Relaxed structures: CaSi2

Films of CaSi2 with (11-20) faces were cut to different thicknesses. Each has the bulk's composition, and bare surfaces. The in-plane lattice was held at the bulk's, and all atoms relaxed.

The (11-20) surface of CaSi2 (R-3m), 3.8 Å film, relaxed in PBEsol (Quantum ESPRESSO):
12
Lattice="10.1858 0 0 -1.4549 6.507 0 0 0 14.9248" pbc="T T F"
Si 9.886 1.106 6.405
Si -1.155 5.401 6.405
Ca 7.424 2.861 6.495
Ca 1.307 3.646 6.495
Si 3.857 2.21 7.023
Si 4.874 4.297 7.023
Si 5.601 1.044 7.902
Si 3.13 5.463 7.902
Ca 2.035 0.393 8.429
Ca 6.696 6.114 8.429
Si -0.427 2.148 8.519
Si 9.158 4.359 8.519
